Crystal record: Ag3Ga4 (Amm2)

This crystal was built from Ag3In4 (Cm; itself made from In by substitution) by replacing In by Ga.

r2SCAN: meta-GGA DFT (our DFT code), gave the structure
PBEsol: plane-wave DFT (VASP), relaxed for itself
PET-MAD-S 1.6: machine-learned potential, relaxed for itself
PBE: plane-wave DFT (our DFT code), relaxed for itself

Computing times, on virtual CPUs of a shared Intel Xeon (Granite Rapids) server
Method | k-points | One run
r2SCAN (our DFT code) | 11×8×8 | 3.9 min on 2 CPUs
r2SCAN (VASP) | 11×8×8 | not given
PBEsol (VASP) | 11×8×8 | not given
PBE (our DFT code) | 11×8×8 | 2.3 min on 1 CPU
MS2 (VASP) | 11×8×8 | not given
PET-MAD-S 1.6 | n/a | under 1 s on 1 CPU
One run is the wall time to compute the 7-atom cell from scratch, at fixed geometry with those k-points, plus any analysis of its bands, orbitals and charges, which differs between methods.

The density of states is a broadened average over interpolated bands, and can be 20% or more from the value at the Fermi level itself.

data_Ag3Ga4
_symmetry_space_group_name_H-M 'Amm2'
_symmetry_Int_Tables_number 38
_cell_length_a 3.103
_cell_length_b 4.406
_cell_length_c 18.103
_cell_angle_alpha 90
_cell_angle_beta 90
_cell_angle_gamma 90
loop_
_atom_site_label
_atom_site_fract_x
_atom_site_fract_y
_atom_site_fract_z
Ag1 0.5 0 0.9882
Ag2 0 0 0.8558
Ag3 0.5 0 0.5854
Ga1 0 0 0.7129
Ga2 0 0 0.445
Ga3 0.5 0 0.2859
Ga4 0 0 0.1268

At 0 K, PET-MAD-S 1.6 finds it unstable, with imaginary vibration at the zone centre (down to 33i cm⁻¹). In r2SCAN it is unstable against its elements.

Formation energy (eV/atom): r2SCAN gives 0.103, PBEsol gives 0.016, PET-MAD-S 1.6 gives 0.078, PBE gives 0.025
Volume per atom (Å³): r2SCAN gives 17.68, PBEsol gives 17.23, PET-MAD-S 1.6 gives 17.54, PBE gives 18.46
Density of states at E_F (states/eV per atom): r2SCAN gives 0.30, PBEsol gives 0.32, PBE gives 0.33

It has no band gap in r2SCAN. Local-orbital PBE in the program CP2K has no result, as it failed a test of convergence.